Ba4SnSiO8 (Pm)

This crystal was derived from Ba2SiS4 (P21/m) by replacing 50% of the Si by Sn in an ordered pattern, then replacing S by O.

Method
We optimised the atoms and lattice with plane-wave r2SCAN in our DFT code, keeping the symmetry. We then ran the hybrid HSE06 (VASP) on the result. For comparison we relaxed it with PBEsol (our DFT code).

Computing times, on virtual CPUs of a shared AMD EPYC server
Method | k-points | One run
r2SCAN (our DFT code) | 5×5×4 | 2.2 min on 1 CPU
PBEsol (our DFT code) | 5×5×4 | 79 s on 1 CPU
r2SCAN+rVV10 (our DFT code) | 5×5×4 | 95 s on 1 CPU
mTASK (VASP) | 5×5×4 | not given
HISS (our DFT code) | 3×3×2 | 96 s on 1 CPU
HSE06 (VASP) | 3×3×2 | not given
One run is the wall time to compute the 14-atom cell from scratch, at fixed geometry with those k-points, plus any analysis of its bands, orbitals and charges, which differs between methods.

A machine-learned potential finds that this structure, once disturbed, distorts and gains at least 6 meV per atom.

Structure
The crystal is monoclinic (Pm). Its primitive cell in extended XYZ format, in Å:
14
Lattice="5.9765 0 -0.0719 0 6.1232 0 -2.5526 0 7.1357" pbc="T T T"
Sn 3.961 1.531 1.432
Si -0.575 4.592 5.642
O 2.263 1.531 2.382
O 0.832 4.592 4.799
O 1.297 1.531 6.609
O 2.25 4.592 0.132
O -1.516 3.29 5.258
O 5.072 3.056 1.903
O 5.072 0.006 1.903
O -1.516 5.895 5.258
Ba 0.988 1.531 0.046
Ba 2.39 4.592 6.899
Ba 0.337 1.531 4.09
Ba 3.113 4.592 3.095

Properties
Property | Method and value
Band gap (eV) | r2SCAN gives 3.83, HSE06 gives 4.86, PBEsol gives 3.23
Formation energy (eV/atom) | r2SCAN gives −2.772, PBEsol gives −2.611
Volume per atom (Å³) | r2SCAN gives 18.57, PBEsol gives 18.15
Harmonic-mean electron mass (m_e) | r2SCAN gives 0.576
Long-wavelength refractive index | r2SCAN gives 1.81, PBEsol gives 1.89

In r2SCAN the gap is indirect; the valence edge is mainly O p.

Stability
At 0 K, r2SCAN finds it unstable, with imaginary vibration at the zone centre (down to 34i cm⁻¹).